Relaxed structures: Bi4SSeTe4

Sheets with different numbers of (100) layers were taken from layered Bi4SSeTe4, stacked as in the bulk. Indices refer to the conventional cell of the ordered crystal (C2/m). On the hexagonal axes of the simpler crystal in which S and Se aren't told apart, (100) is of the type {0001}. Each sheet stands free in vacuum, and its atoms and in-plane lattice relaxed.

A sheet of Bi4SSeTe4 (C2/m), 1 layer, relaxed in PBE+D3(BJ) (VASP):
10
Lattice="4.2471 0 0 0 7.3571 0 0 0 20.1891" pbc="T T F"
Te 0 2.436 6.548
Te 2.124 6.138 6.466
Bi 2.124 1.184 8.329
Bi 0 4.933 8.271
S 0 0 10.095
Se 2.124 3.679 10.095
Bi 0 2.425 11.918
Bi 2.124 6.173 11.86
Te 0 4.921 13.641
Te 2.124 1.219 13.723

A sheet of Bi4SSeTe4 (C2/m), 2 layers, relaxed in PBE+D3(BJ) (VASP):
20
Lattice="4.2582 0 0 0 7.3764 0 0 0 30.0608" pbc="T T F"
Te 0 2.443 6.538
Te 2.129 6.157 6.455
Bi 2.129 1.19 8.312
Bi 0 4.949 8.253
Se 2.129 3.691 10.07
S 0 7.372 10.072
Bi 2.129 6.184 11.832
Bi 0 2.428 11.873
Te 0 4.924 13.612
Te 2.129 1.226 13.682
Te 0 0.005 16.379
Te 2.129 3.683 16.449
Bi 0 2.423 18.228
Bi 2.129 6.179 18.188
S 2.129 1.235 19.988
Se 0 4.917 19.991
Bi 0 0.041 21.749
Bi 2.129 3.658 21.808
Te 2.129 6.164 23.523
Te 0 2.45 23.606
